Relaxed structures: LiSr2Fe2N3

In LiSr2Fe2N3, one Fe atom in 8 was replaced by Co or In. All runs used one cell of 32 atoms, in which the atoms and the lattice relaxed.

LiSr2Fe2N3 (C2/c), spin-polarized, relaxed in HSE06:
{"group": "C2/c", "cell": {"a": 6.624, "b": 11.461, "c": 6.61, "beta": 94.7}, "sites": [["Fe", "8f", 0.1303, 0.2972, 0.6058], ["Li", "4e", 0, 0.1807, 0.25], ["N", "4e", 0, 0.4125, 0.75], ["N", "8f", 0.1343, 0.1389, 0.5159], ["Sr", "8f", 0.2435, 0.0643, 0.9002]]}

LiSr2Fe2N3 (C2/c), spin-polarized, relaxed in r2SCAN:
{"group": "C2/c", "cell": {"a": 6.56, "b": 11.387, "c": 6.559, "beta": 93.44}, "sites": [["Fe", "8f", 0.1305, 0.2956, 0.6076], ["Li", "4e", 0, 0.1856, 0.25], ["N", "4e", 0, 0.4122, 0.75], ["N", "8f", 0.1375, 0.1389, 0.5152], ["Sr", "8f", 0.2452, 0.0664, 0.901]]}

Co substituting for Fe in LiSr2Fe2N3 (C2/c), 1 in 8, spin-polarized, relaxed in HSE06:
32
Lattice="-6.6087 -0.0095 0.1498 -3.2962 5.7138 0.0758 0.8063 -0.0018 -13.2005" pbc="T T T"
N -4.899 1.601 -12.949
Sr -0.846 0.71 -12.518
Co -4.994 3.367 -12.336
Li -2.635 3.653 -11.489
N -5.867 4.684 -11.396
Sr -4.37 0.735 -10.451
Fe -6.827 3.379 -10.436
N -6.889 1.568 -9.839
N -1.821 4.124 -9.755
Fe -1.886 2.311 -9.156
Sr -4.348 4.97 -9.13
N -2.808 0.992 -8.186
Li -6.113 2.053 -8.101
Fe -3.721 2.311 -7.209
Sr -7.856 4.968 -7.073
N -3.777 4.122 -6.611
N -5.326 1.577 -6.369
Sr -1.248 0.732 -5.901
Fe -5.384 3.388 -5.772
Li -2.993 3.65 -4.875
N -6.301 4.71 -4.803
Sr -4.753 0.731 -3.84
Fe -7.215 3.388 -3.828
N -7.278 1.577 -3.227
N -2.21 4.131 -3.141
Fe -2.277 2.321 -2.541
Sr -4.735 4.972 -2.526
N -3.207 1.008 -1.567
Li -6.496 2.056 -1.491
Fe -4.116 2.341 -0.592
Sr -8.249 4.961 -0.456
N -4.133 4.148 -0.034

Co substituting for Fe in LiSr2Fe2N3 (C2/c), 1 in 8, spin-polarized, relaxed in PBEsol:
32
Lattice="-6.438 -0.0054 0.0071 -3.2144 5.5652 0.0064 0.5073 -0.0061 -12.8622" pbc="T T T"
N -5.023 1.505 -12.751
Sr -1.106 0.737 -12.236
Co -5.103 3.262 -12.163
Li -2.794 3.424 -11.26
N -5.985 4.567 -11.223
Sr -4.432 0.772 -10.294
Fe -6.891 3.288 -10.335
N -0.522 1.547 -9.767
N -8.366 4.007 -9.53
Fe -2.003 2.267 -8.96
Sr -4.454 4.787 -9.035
N -2.9 0.988 -8.036
Li -6.112 2.122 -8.046
Fe -3.793 2.274 -7.114
Sr -7.783 4.789 -7.054
N -3.864 4.017 -6.542
N -5.282 1.546 -6.31
Sr -1.36 0.774 -5.809
Fe -5.352 3.291 -5.74
Li -3.027 3.444 -4.821
N -6.24 4.576 -4.812
Fe -7.14 3.293 -3.893
Sr -4.697 0.778 -3.819
N -0.776 1.556 -3.326
N -8.63 4.015 -3.094
Sr -4.701 4.788 -2.564
Fe -2.259 2.281 -2.529
N -3.154 1.009 -1.59
Li -6.383 2.121 -1.569
Fe -4.071 2.266 -0.66
Sr -8.021 4.763 -0.579
N -4.096 4.003 -0.12

Co substituting for Fe in LiSr2Fe2N3 (C2/c), 1 in 8, spin-polarized, relaxed in r2SCAN:
32
Lattice="-6.5414 -0.0126 0.0739 -3.2599 5.6745 0.0371 0.6486 0.0005 -13.1064" pbc="T T T"
N -4.973 1.578 -12.929
Sr -0.989 0.72 -12.45
Co -5.088 3.312 -12.298
Li -2.734 3.572 -11.449
N -5.931 4.652 -11.381
Fe -6.873 3.334 -10.47
Sr -4.421 0.75 -10.429
N -0.41 1.568 -9.93
N -1.88 4.099 -9.719
Fe -1.965 2.315 -9.108
Sr -4.414 4.911 -9.129
N -2.866 0.989 -8.163
Li -6.141 2.093 -8.123
Fe -3.764 2.315 -7.219
Sr -7.844 4.909 -7.114
N -3.835 4.096 -6.607
N -5.323 1.567 -6.396
Sr -1.314 0.754 -5.883
Fe -5.395 3.348 -5.785
Li -3.02 3.573 -4.879
N -6.293 4.675 -4.843
Sr -4.744 0.753 -3.864
Fe -7.19 3.348 -3.896
N -7.27 1.566 -3.283
N -2.206 4.109 -3.151
Sr -4.729 4.916 -2.567
Fe -2.288 2.327 -2.538
N -3.196 1.013 -1.584
Li -6.456 2.093 -1.551
Fe -4.097 2.344 -0.638
Sr -8.151 4.892 -0.54
N -4.099 4.117 -0.085

In substituting for Fe in LiSr2Fe2N3 (C2/c), 1 in 8, spin-polarized, relaxed in HSE06:
32
Lattice="-6.6628 -0.0098 0.1217 -3.322 5.7287 -0.0194 0.757 0.1907 -13.5523" pbc="T T T"
Sr -0.767 1.113 -12.991
In -5.023 3.621 -12.402
Li -2.245 4.092 -12.003
N -6.87 4.674 -12.047
Sr -4.447 0.805 -10.605
Fe -6.957 3.432 -10.605
N -0.308 1.623 -10.176
N -1.853 4.152 -9.871
Fe -1.929 2.328 -9.32
Sr -4.309 4.995 -9.317
N -2.839 1.007 -8.345
Li -6.18 2.109 -8.293
Fe -3.763 2.343 -7.39
Sr -7.9 5.016 -7.31
N -3.824 4.17 -6.828
N -5.379 1.629 -6.555
Sr -1.264 0.787 -6.063
Fe -5.432 3.454 -5.977
Li -3.037 3.725 -5.092
N -6.344 4.793 -5.016
Fe -7.293 3.484 -4.06
Sr -4.804 0.813 -4.018
N -7.372 1.672 -3.475
N -2.252 4.226 -3.371
Fe -2.304 2.422 -2.746
Sr -4.78 5.104 -2.747
Li -6.587 2.179 -1.757
N -3.154 1.122 -1.695
Fe -4.159 2.445 -0.797
Sr -8.359 5.116 -0.73
N -5.848 1.647 -0.092
N -4.157 4.272 -0.077

In substituting for Fe in LiSr2Fe2N3 (C2/c), 1 in 8, spin-polarized, relaxed in PBEsol:
32
Lattice="-6.5175 -0.0054 0.0091 -3.2547 5.5767 -0.0828 0.5146 0.2044 -13.375" pbc="T T T"
Sr -0.941 1.205 -12.91
In -5.097 3.578 -12.244
Li -2.493 3.923 -11.951
N -7.103 4.42 -12.026
Sr -4.503 0.818 -10.531
Fe -7.097 3.323 -10.528
N -0.528 1.587 -10.002
N -2.016 4.011 -9.711
Fe -2.037 2.273 -9.155
Sr -4.446 4.825 -9.25
N -2.963 0.992 -8.261
Li -6.185 2.161 -8.261
Fe -3.833 2.303 -7.341
Sr -7.844 4.835 -7.302
N -3.895 4.063 -6.799
N -5.326 1.596 -6.524
Sr -1.351 0.828 -6.017
Fe -5.393 3.354 -5.983
Li -3.048 3.52 -5.082
N -6.271 4.669 -5.076
Fe -7.188 3.388 -4.162
Sr -4.71 0.861 -4.033
N -7.267 1.651 -3.572
N -8.703 4.115 -3.394
Fe -2.241 2.388 -2.788
Sr -4.704 4.927 -2.831
Li -6.42 2.26 -1.882
N -3.096 1.13 -1.788
Fe -4.041 2.419 -0.928
Sr -8.152 4.945 -0.901
N -5.633 1.643 -0.258
N -4.113 4.197 -0.313

In substituting for Fe in LiSr2Fe2N3 (C2/c), 1 in 8, spin-polarized, relaxed in r2SCAN:
32
Lattice="-6.6144 -0.0094 0.0576 -3.2991 5.6892 -0.0549 0.6217 0.198 -13.5176" pbc="T T T"
Sr -0.884 1.162 -13.001
In -5.083 3.601 -12.362
N -7.03 4.571 -12.093
Li -2.388 4.042 -12.029
Sr -4.501 0.818 -10.627
Fe -7.063 3.402 -10.623
N -0.434 1.621 -10.134
N -1.94 4.11 -9.845
Fe -2.003 2.318 -9.273
Sr -4.399 4.942 -9.326
N -2.916 1.004 -8.342
Li -6.212 2.15 -8.324
Fe -3.812 2.344 -7.411
Sr -7.908 4.958 -7.349
N -3.88 4.14 -6.838
N -5.377 1.62 -6.59
Sr -1.317 0.808 -6.058
Fe -5.445 3.416 -6.003
Li -3.059 3.646 -5.107
N -6.34 4.762 -5.078
Fe -7.268 3.449 -4.145
Sr -4.782 0.838 -4.047
N -7.358 1.669 -3.54
N -8.842 4.193 -3.35
Fe -2.294 2.429 -2.766
Sr -4.765 5.048 -2.795
N -3.139 1.126 -1.75
Li -6.532 2.226 -1.832
Fe -4.118 2.458 -0.884
Sr -8.285 5.062 -0.83
N -5.766 1.649 -0.183
N -4.153 4.262 -0.185
